Relaxed structures: Nb3MoCu2Al6

Shear strain was applied to Nb3MoCu2Al6 between [11-20] and [0001]. The strain is the decrease of the right angle between them, in hundredths of a radian. Only the atoms relaxed in the strained cells.

Nb3MoCu2Al6 (P3m1), +1.5% shear strain between [11-20] and [0001], relaxed in r2SCAN (VASP):
12
Lattice="2.55 0.0191 4.4167 2.55 0.0191 -4.4167 0.059 7.8684 0" pbc="T T T"
Al 2.593 5.93 -2.919
Mo 2.559 0.572 -1.472
Nb 2.572 3.39 -1.472
Al 1.34 5.915 -0.749
Al 3.846 5.945 -0.749
Cu 0 0.001 0
Cu 5.128 3.959 0
Al 1.314 1.962 0.748
Al 3.819 1.985 0.75
Nb 2.588 4.497 1.472
Nb 2.598 7.377 1.473
Al 2.568 1.973 2.918

Nb3MoCu2Al6 (P3m1), +1.5% shear strain between [11-20] and [0001], relaxed in PBEsol (GPAW):
12
Lattice="2.5453 0.0191 4.4086 2.5453 0.0191 -4.4086 0.0588 7.8362 0" pbc="T T T"
Al 2.588 5.905 -2.911
Mo 2.555 0.571 -1.47
Nb 2.567 3.374 -1.47
Al 1.34 5.89 -0.749
Al 3.837 5.921 -0.749
Cu 0 0.002 0
Cu 5.118 3.944 0
Al 1.313 1.954 0.748
Al 3.809 1.978 0.75
Nb 2.583 4.48 1.47
Nb 2.593 7.344 1.47
Al 2.563 1.966 2.911

Nb3MoCu2Al6 (P3m1), +3% shear strain between [11-20] and [0001], relaxed in r2SCAN (VASP):
12
Lattice="2.55 0.0383 4.4167 2.55 0.0383 -4.4167 0.1179 7.8684 0" pbc="T T T"
Al 2.636 5.949 -2.918
Mo 2.568 0.592 -1.473
Nb 2.594 3.408 -1.473
Al 1.383 5.919 -0.749
Al 3.889 5.979 -0.748
Cu 0 0.001 0
Cu 5.156 3.998 0
Al 1.33 1.97 0.747
Al 3.835 2.016 0.751
Nb 2.626 4.517 1.473
Nb 2.646 7.395 1.473
Al 2.586 1.993 2.918

Nb3MoCu2Al6 (P3m1), +3% shear strain between [11-20] and [0001], relaxed in PBEsol (GPAW):
12
Lattice="2.5453 0.0381 4.4086 2.5453 0.0381 -4.4086 0.1177 7.8362 0" pbc="T T T"
Al 2.631 5.924 -2.911
Mo 2.564 0.591 -1.471
Nb 2.588 3.392 -1.47
Al 1.383 5.893 -0.748
Al 3.88 5.955 -0.748
Cu 0.001 0.002 0
Cu 5.146 3.982 0
Al 1.33 1.962 0.746
Al 3.826 2.009 0.75
Nb 2.622 4.5 1.47
Nb 2.641 7.363 1.471
Al 2.581 1.985 2.91

Nb3MoCu2Al6 (P3m1), +4.5% shear strain between [11-20] and [0001], relaxed in r2SCAN (VASP):
12
Lattice="2.55 0.0574 4.4167 2.55 0.0574 -4.4167 0.1769 7.8684 0" pbc="T T T"
Al 2.679 5.968 -2.918
Mo 2.577 0.613 -1.474
Nb 2.615 3.426 -1.474
Al 1.426 5.922 -0.748
Al 3.932 6.013 -0.748
Cu 0.001 0.001 0
Cu 5.183 4.036 0
Al 1.347 1.979 0.745
Al 3.851 2.047 0.751
Nb 2.664 4.537 1.474
Nb 2.693 7.413 1.475
Al 2.604 2.012 2.918

Nb3MoCu2Al6 (P3m1), +4.5% shear strain between [11-20] and [0001], relaxed in PBEsol (GPAW):
12
Lattice="2.5453 0.0572 4.4086 2.5453 0.0572 -4.4086 0.1765 7.8362 0" pbc="T T T"
Al 2.674 5.943 -2.91
Mo 2.573 0.611 -1.472
Nb 2.609 3.409 -1.472
Al 1.426 5.896 -0.748
Al 3.923 5.99 -0.747
Cu 0.001 0.001 0
Cu 5.173 4.02 0
Al 1.346 1.97 0.745
Al 3.842 2.04 0.751
Nb 2.66 4.52 1.472
Nb 2.688 7.381 1.473
Al 2.599 2.004 2.91
